Relaxed structures: K6CSe

In K6CSe, a fraction x of the Se atoms was replaced by Te. Every composition used one cell of 16 atoms with 2 of these sites, and the atoms and the lattice relaxed.

K6CSe (C2/m), relaxed in PBEsol (VASP) (doubtful):
{"group": "C2/m", "cell": {"a": 9.167, "b": 5.29, "c": 14.554, "beta": 102.09}, "sites": [["C", "2a", 0, 0, 0], ["K", "4i", 0.0661, 0, 0.1985], ["K", "4i", 0.1569, 0.5, 0.9707], ["K", "4i", 0.1927, 0, 0.578], ["Se", "2d", 0, 0.5, 0.5]]}

K6CTe (C2/m), relaxed in PBEsol (VASP) (doubtful):
{"group": "C2/m", "cell": {"a": 9.549, "b": 5.501, "c": 14.171, "beta": 102.82}, "sites": [["C", "2a", 0, 0, 0], ["K", "4i", 0.0662, 0, 0.2002], ["K", "4i", 0.1595, 0.5, 0.9787], ["K", "4i", 0.1962, 0, 0.589], ["Te", "2d", 0, 0.5, 0.5]]}
